Relaxed structures: Ag9InSnSb

One point defect at a time was put into Ag9InSnSb: Ag vacancy (next to 8 Ag and 4 Sb); Ag vacancy (next to 8 Ag, 2 In and 2 Sn); B interstitial. The perfect cell has 24 atoms. Its lattice was held, and the atoms relaxed.

A neutral Ag vacancy (next to 8 Ag and 4 Sb) in Ag9InSnSb (P4mm), 24-atom cell, relaxed in PBE (VASP):
{"group": "I4mm", "cell": {"a": 5.991, "c": 25.948}, "sites": [["Ag", "2a", 0, 0, 0.0006], ["Ag", "2a", 0, 0, 0.168], ["Ag", "2a", 0, 0, 0.4992], ["Ag", "2a", 0, 0, 0.6665], ["Ag", "2a", 0, 0, 0.8329], ["Ag", "8c", 0.2481, 0.2481, 0.4158], ["Ag", "8c", 0.2482, 0.2482, 0.2502], ["Ag", "8c", 0.2499, 0.2499, 0.0841], ["In", "4b", 0, 0.5, 0.1676], ["Sb", "4b", 0, 0.5, 0.3335], ["Sn", "4b", 0, 0.5, 0.499]]}

A neutral Ag vacancy (next to 8 Ag, 2 In and 2 Sn) in Ag9InSnSb (P4mm), 24-atom cell, relaxed in PBE (VASP):
23
Lattice="5.9913 0 0 0 0 5.9913 -2.9957 -12.9739 -2.9957" pbc="T T T"
Ag 1.498 -10.858 -1.498
Ag -1.498 -10.84 -1.498
Sb -0.01 -8.652 0.01
Ag 2.995 -8.645 0
Ag 2.979 -4.314 -0.017
In -0.036 -4.24 0.036
Sn 5.956 -0.073 0.035
Ag -1.498 -10.883 1.498
Ag 1.498 -10.84 1.498
Ag 1.498 -6.444 1.498
Ag 4.493 -6.393 1.498
Ag 1.498 -2.171 1.498
Sb 3.006 -8.652 2.986
Ag 0 -8.645 2.996
Ag 0.017 -4.314 3.013
In 3.032 -4.24 2.959
Sn 3.031 -0.073 2.961
Ag 0.013 -0.014 3.009
Ag 1.498 -6.441 4.493
Ag 4.493 -6.444 4.493
Ag 1.498 -2.188 4.493
Ag 4.493 -2.171 4.493
Ag 2.982 -0.014 5.978

A neutral B interstitial in Ag9InSnSb (P4mm), 24-atom cell, relaxed in PBE (VASP):
{"group": "I4mm", "cell": {"a": 5.991, "c": 25.948}, "sites": [["Ag", "4b", 0, 0.5, 0.1655], ["Ag", "4b", 0, 0.5, 0.3295], ["Ag", "4b", 0, 0.5, 0.4965], ["Ag", "8c", 0.2396, 0.2396, 0.5824], ["Ag", "8c", 0.2463, 0.2463, 0.4131], ["Ag", "8c", 0.2492, 0.2492, 0.7458], ["B", "2a", 0, 0, 0.0749], ["In", "2a", 0, 0, 0.1676], ["In", "2a", 0, 0, 0.6659], ["Sb", "2a", 0, 0, 0.3308], ["Sb", "2a", 0, 0, 0.8288], ["Sn", "2a", 0, 0, 0.4971], ["Sn", "2a", 0, 0, 0.9872]]}
